Relaxed structures: ScTaO4

The amount of Ir in ScTaO4 was varied, by putting it in place of one Ta atom in cells of 48 and 24 atoms. In each cell the atoms and the lattice relaxed.

ScTaO4 (P2/c), relaxed in r2SCANh:
{"group": "P2/c", "cell": {"a": 4.798, "b": 5.675, "c": 5.102, "beta": 91.44}, "sites": [["O", "4g", 0.2358, 0.1159, 0.0946], ["O", "4g", 0.2827, 0.3934, 0.5645], ["Sc", "2e", 0, 0.1769, 0.75], ["Ta", "2f", 0.5, 0.3224, 0.25]]}

Ir substituting for Ta in ScTaO4 (P2/c), 12.5% Ir, spin-polarized, relaxed in HSE06:
{"group": "C2", "cell": {"a": 13.805, "b": 11.35, "c": 9.577, "beta": 132.22}, "sites": [["Ir", "2a", 0, 0.7031, 0], ["O", "4c", 0.0752, 0.8151, 0.9473], ["O", "4c", 0.0769, 0.8171, 0.4439], ["O", "4c", 0.0776, 0.3168, 0.4453], ["O", "4c", 0.0782, 0.3171, 0.9453], ["O", "4c", 0.0923, 0.5739, 0.9829], ["O", "4c", 0.0924, 0.5719, 0.4838], ["O", "4c", 0.0927, 0.0717, 0.9848], ["O", "4c", 0.0934, 0.071, 0.4844], ["O", "4c", 0.156, 0.1781, 0.7649], ["O", "4c", 0.1572, 0.1794, 0.2658], ["O", "4c", 0.1573, 0.6793, 0.7657], ["O", "4c", 0.1582, 0.6798, 0.265], ["O", "4c", 0.1724, 0.4336, 0.3041], ["O", "4c", 0.1727, 0.4335, 0.8048], ["O", "4c", 0.173, 0.9339, 0.8079], ["O", "4c", 0.1744, 0.9343, 0.3077], ["Sc", "4c", 0.0003, 0.4622, 0.2507], ["Sc", "4c", 0.0006, 0.9612, 0.2466], ["Sc", "4c", 0.2483, 0.786, 0.0015], ["Sc", "4c", 0.249, 0.7873, 0.4983], ["Ta", "2a", 0, 0.2144, 0], ["Ta", "2b", 0, 0.2135, 0.5], ["Ta", "2b", 0, 0.7133, 0.5], ["Ta", "4c", 0.248, 0.0367, 0.748], ["Ta", "4c", 0.25, 0.5378, 0.75]]}

Ir substituting for Ta in ScTaO4 (P2/c), 12.5% Ir, spin-polarized, relaxed in PBEsol:
{"group": "C2", "cell": {"a": 13.785, "b": 11.32, "c": 9.567, "beta": 132.26}, "sites": [["Ir", "2a", 0, 0.7029, 0], ["O", "4c", 0.0756, 0.8166, 0.9474], ["O", "4c", 0.0775, 0.8181, 0.4445], ["O", "4c", 0.078, 0.318, 0.4456], ["O", "4c", 0.0788, 0.3183, 0.9457], ["O", "4c", 0.0926, 0.5722, 0.4831], ["O", "4c", 0.0927, 0.5742, 0.9828], ["O", "4c", 0.0928, 0.0722, 0.9842], ["O", "4c", 0.0933, 0.0712, 0.4832], ["O", "4c", 0.1557, 0.1776, 0.7655], ["O", "4c", 0.1571, 0.1793, 0.2664], ["O", "4c", 0.1572, 0.6789, 0.7665], ["O", "4c", 0.1594, 0.6803, 0.2662], ["O", "4c", 0.1717, 0.4327, 0.304], ["O", "4c", 0.172, 0.4324, 0.8042], ["O", "4c", 0.1727, 0.9327, 0.808], ["O", "4c", 0.1738, 0.9331, 0.3073], ["Sc", "4c", 0.0002, 0.4627, 0.2506], ["Sc", "4c", 0.0003, 0.9614, 0.2458], ["Sc", "4c", 0.248, 0.7853, 0.0017], ["Sc", "4c", 0.2493, 0.7868, 0.4987], ["Ta", "2a", 0, 0.2152, 0], ["Ta", "2b", 0, 0.2141, 0.5], ["Ta", "2b", 0, 0.7137, 0.5], ["Ta", "4c", 0.2473, 0.0359, 0.747], ["Ta", "4c", 0.2499, 0.0372, 0.2499]]}

Ir substituting for Ta in ScTaO4 (P2/c), 12.5% Ir, spin-polarized, relaxed in r2SCAN:
{"group": "C2", "cell": {"a": 13.821, "b": 11.36, "c": 9.591, "beta": 132.25}, "sites": [["Ir", "2a", 0, 0.7033, 0], ["O", "4c", 0.0755, 0.8165, 0.9472], ["O", "4c", 0.0773, 0.8177, 0.4447], ["O", "4c", 0.0777, 0.3175, 0.4457], ["O", "4c", 0.0785, 0.3179, 0.9459], ["O", "4c", 0.0928, 0.5721, 0.4836], ["O", "4c", 0.0932, 0.0722, 0.9847], ["O", "4c", 0.0932, 0.5739, 0.9831], ["O", "4c", 0.0936, 0.0713, 0.484], ["O", "4c", 0.1558, 0.1778, 0.765], ["O", "4c", 0.1568, 0.1792, 0.2659], ["O", "4c", 0.1569, 0.6789, 0.7658], ["O", "4c", 0.1583, 0.6797, 0.2659], ["O", "4c", 0.172, 0.4331, 0.3036], ["O", "4c", 0.1724, 0.4329, 0.8042], ["O", "4c", 0.1726, 0.9331, 0.8072], ["O", "4c", 0.1741, 0.9335, 0.307], ["Sc", "4c", 0.0002, 0.4629, 0.2507], ["Sc", "4c", 0.0005, 0.9618, 0.2462], ["Sc", "4c", 0.2481, 0.7851, 0.0014], ["Sc", "4c", 0.2492, 0.7868, 0.4989], ["Ta", "2a", 0, 0.2152, 0], ["Ta", "2b", 0, 0.2141, 0.5], ["Ta", "2b", 0, 0.7138, 0.5], ["Ta", "4c", 0.2476, 0.0359, 0.7475], ["Ta", "4c", 0.25, 0.0371, 0.2499]]}

Ir substituting for Ta in ScTaO4 (P2/c), 12.5% Ir, spin-polarized, relaxed in r2SCAN+rVV10:
{"group": "C2", "cell": {"a": 13.788, "b": 11.316, "c": 9.575, "beta": 132.26}, "sites": [["Ir", "2a", 0, 0.7038, 0], ["O", "4c", 0.0757, 0.8172, 0.9477], ["O", "4c", 0.0777, 0.8186, 0.4453], ["O", "4c", 0.0781, 0.3183, 0.4462], ["O", "4c", 0.079, 0.3186, 0.9465], ["O", "4c", 0.0932, 0.5727, 0.4835], ["O", "4c", 0.0935, 0.0727, 0.9845], ["O", "4c", 0.0935, 0.5744, 0.983], ["O", "4c", 0.094, 0.0718, 0.4839], ["O", "4c", 0.1554, 0.1772, 0.7651], ["O", "4c", 0.1564, 0.1786, 0.266], ["O", "4c", 0.1565, 0.6784, 0.7659], ["O", "4c", 0.1581, 0.6794, 0.266], ["O", "4c", 0.1716, 0.4323, 0.303], ["O", "4c", 0.1721, 0.432, 0.8037], ["O", "4c", 0.1723, 0.9323, 0.8069], ["O", "4c", 0.1739, 0.9328, 0.3067], ["Sc", "4c", 0.0002, 0.4634, 0.2507], ["Sc", "4c", 0.0006, 0.9625, 0.2464], ["Sc", "4c", 0.248, 0.7846, 0.0014], ["Sc", "4c", 0.2493, 0.7862, 0.4989], ["Ta", "2a", 0, 0.2157, 0], ["Ta", "2b", 0, 0.2145, 0.5], ["Ta", "2b", 0, 0.7143, 0.5], ["Ta", "4c", 0.2477, 0.0354, 0.7477], ["Ta", "4c", 0.2499, 0.0367, 0.2499]]}

Ir substituting for Ta in ScTaO4 (P2/c), 12.5% Ir, spin-polarized, relaxed in r2SCANh:
{"group": "C2", "cell": {"a": 13.793, "b": 11.329, "c": 9.575, "beta": 132.25}, "sites": [["Ir", "2a", 0, 0.7035, 0], ["O", "4c", 0.0753, 0.8161, 0.9473], ["O", "4c", 0.0772, 0.8177, 0.4447], ["O", "4c", 0.0777, 0.3174, 0.4457], ["O", "4c", 0.0785, 0.3178, 0.9459], ["O", "4c", 0.0928, 0.5722, 0.4838], ["O", "4c", 0.093, 0.5741, 0.9831], ["O", "4c", 0.0932, 0.0722, 0.9848], ["O", "4c", 0.0938, 0.0714, 0.4843], ["O", "4c", 0.1558, 0.1777, 0.7648], ["O", "4c", 0.1567, 0.1791, 0.2658], ["O", "4c", 0.1569, 0.6789, 0.7657], ["O", "4c", 0.1579, 0.6796, 0.2654], ["O", "4c", 0.1721, 0.433, 0.3036], ["O", "4c", 0.1725, 0.4328, 0.8043], ["O", "4c", 0.1727, 0.9332, 0.8073], ["O", "4c", 0.1742, 0.9336, 0.3072], ["Sc", "4c", 0.0002, 0.4629, 0.2507], ["Sc", "4c", 0.0006, 0.9619, 0.2465], ["Sc", "4c", 0.2481, 0.7853, 0.0014], ["Sc", "4c", 0.2492, 0.7868, 0.4987], ["Ta", "2a", 0, 0.2151, 0], ["Ta", "2b", 0, 0.214, 0.5], ["Ta", "2b", 0, 0.7138, 0.5], ["Ta", "4c", 0.2479, 0.036, 0.7479], ["Ta", "4c", 0.25, 0.0372, 0.25]]}

Ir substituting for Ta in ScTaO4 (P2/c), 25% Ir, spin-polarized, relaxed in HSE06:
24
Lattice="-4.6266 0 -5.0933 4.9275 0 -5.1408 4.777 -5.6626 -0.0238" pbc="T T T"
Ta 2.633 -3.819 -8.973
Sc 0.263 -0.983 -8.955
O 3.901 -4.981 -8.207
O 3.663 -2.228 -8.004
O 1.561 -3.429 -7.37
O 1.33 -0.646 -7.19
Sc 4.927 -4.692 -6.42
Ta 2.577 -1.823 -6.408
O -1 -0.674 -5.615
O 3.823 -0.646 -5.627
O -1.184 -3.412 -5.45
O 3.592 -3.429 -5.446
O 1.49 -2.228 -4.812
O 6.279 -2.199 -4.811
O 6.018 -5.008 -4.663
O 1.252 -4.981 -4.609
Ta 2.52 -3.819 -3.844
Sc 0.113 -1.032 -3.838
O 3.761 -5.008 -3.06
O 3.501 -2.199 -2.912
O 1.41 -3.412 -2.226
O 1.226 -0.674 -2.061
Sc 4.853 -4.692 -1.303
Ir 2.426 -1.941 -1.291

Ir substituting for Ta in ScTaO4 (P2/c), 25% Ir, spin-polarized, relaxed in PBEsol:
24
Lattice="-4.6177 0 -5.093 4.9189 0 -5.1413 4.7683 -5.6477 -0.0242" pbc="T T T"
Ta 2.625 -3.812 -8.966
Sc 0.264 -0.985 -8.955
O 3.897 -4.975 -8.2
O 3.669 -2.226 -7.999
O 1.545 -3.417 -7.371
O 1.328 -0.632 -7.195
Sc 4.916 -4.687 -6.42
Ta 2.572 -1.814 -6.408
O -0.988 -0.675 -5.604
O 3.816 -0.632 -5.622
O -1.178 -3.407 -5.452
O 3.599 -3.417 -5.446
O 1.476 -2.226 -4.818
O 6.28 -2.172 -4.786
O 6.002 -4.999 -4.669
O 1.248 -4.975 -4.617
Ta 2.519 -3.812 -3.851
Sc 0.113 -1.025 -3.838
O 3.76 -4.999 -3.055
O 3.482 -2.172 -2.938
O 1.404 -3.407 -2.224
O 1.214 -0.675 -2.071
Sc 4.846 -4.687 -1.304
Ir 2.422 -1.947 -1.291

Ir substituting for Ta in ScTaO4 (P2/c), 25% Ir, spin-polarized, relaxed in r2SCAN:
24
Lattice="-4.6341 0 -5.0985 4.9363 0 -5.1469 4.7852 -5.6678 -0.0242" pbc="T T T"
Ta 2.638 -3.831 -8.978
Sc 0.264 -0.991 -8.965
O 3.906 -4.994 -8.212
O 3.675 -2.233 -8.008
O 1.558 -3.428 -7.382
O 1.337 -0.638 -7.201
Sc 4.937 -4.689 -6.426
Ta 2.582 -1.817 -6.415
O -0.997 -0.662 -5.617
O 3.826 -0.638 -5.63
O -1.181 -3.416 -5.449
O 3.605 -3.428 -5.449
O 1.488 -2.233 -4.823
O 6.284 -2.202 -4.813
O 6.031 -5.019 -4.67
O 1.257 -4.994 -4.619
Ta 2.525 -3.831 -3.853
Sc 0.113 -1.041 -3.842
O 3.766 -5.019 -3.063
O 3.513 -2.202 -2.919
O 1.408 -3.416 -2.235
O 1.224 -0.662 -2.068
Sc 4.86 -4.689 -1.307
Ir 2.43 -1.939 -1.293

Ir substituting for Ta in ScTaO4 (P2/c), 25% Ir, spin-polarized, relaxed in r2SCAN+rVV10:
24
Lattice="-4.6243 0 -5.0839 4.9298 0 -5.1357 4.7771 -5.6456 -0.0259" pbc="T T T"
Ta 2.636 -3.822 -8.957
Sc 0.267 -0.994 -8.942
O 3.901 -4.984 -8.189
O 3.677 -2.232 -7.985
O 1.552 -3.408 -7.369
O 1.339 -0.626 -7.187
Sc 4.931 -4.664 -6.412
Ta 2.579 -1.804 -6.4
O -0.996 -0.65 -5.599
O 3.82 -0.626 -5.614
O -1.173 -3.398 -5.431
O 3.607 -3.408 -5.432
O 1.482 -2.232 -4.816
O 6.272 -2.198 -4.806
O 6.023 -5.009 -4.664
O 1.258 -4.984 -4.611
Ta 2.523 -3.822 -3.844
Sc 0.115 -1.044 -3.832
O 3.76 -5.009 -3.053
O 3.511 -2.198 -2.91
O 1.402 -3.398 -2.234
O 1.225 -0.65 -2.066
Sc 4.852 -4.664 -1.304
Ir 2.427 -1.927 -1.29

Ir substituting for Ta in ScTaO4 (P2/c), 25% Ir, spin-polarized, relaxed in r2SCANh:
24
Lattice="-4.6264 0 -5.0863 4.9282 0 -5.1347 4.7773 -5.653 -0.0242" pbc="T T T"
Ta 2.636 -3.821 -8.959
Sc 0.264 -0.989 -8.943
O 3.899 -4.981 -8.193
O 3.667 -2.229 -7.99
O 1.557 -3.418 -7.365
O 1.335 -0.637 -7.183
Sc 4.929 -4.676 -6.411
Ta 2.577 -1.812 -6.4
O -0.996 -0.663 -5.605
O 3.82 -0.637 -5.617
O -1.179 -3.405 -5.436
O 3.598 -3.418 -5.435
O 1.488 -2.229 -4.81
O 6.275 -2.198 -4.808
O 6.022 -5.006 -4.658
O 1.256 -4.981 -4.607
Ta 2.519 -3.821 -3.841
Sc 0.113 -1.037 -3.833
O 3.759 -5.006 -3.056
O 3.506 -2.198 -2.906
O 1.406 -3.405 -2.23
O 1.222 -0.663 -2.061
Sc 4.852 -4.676 -1.303
Ir 2.426 -1.932 -1.29
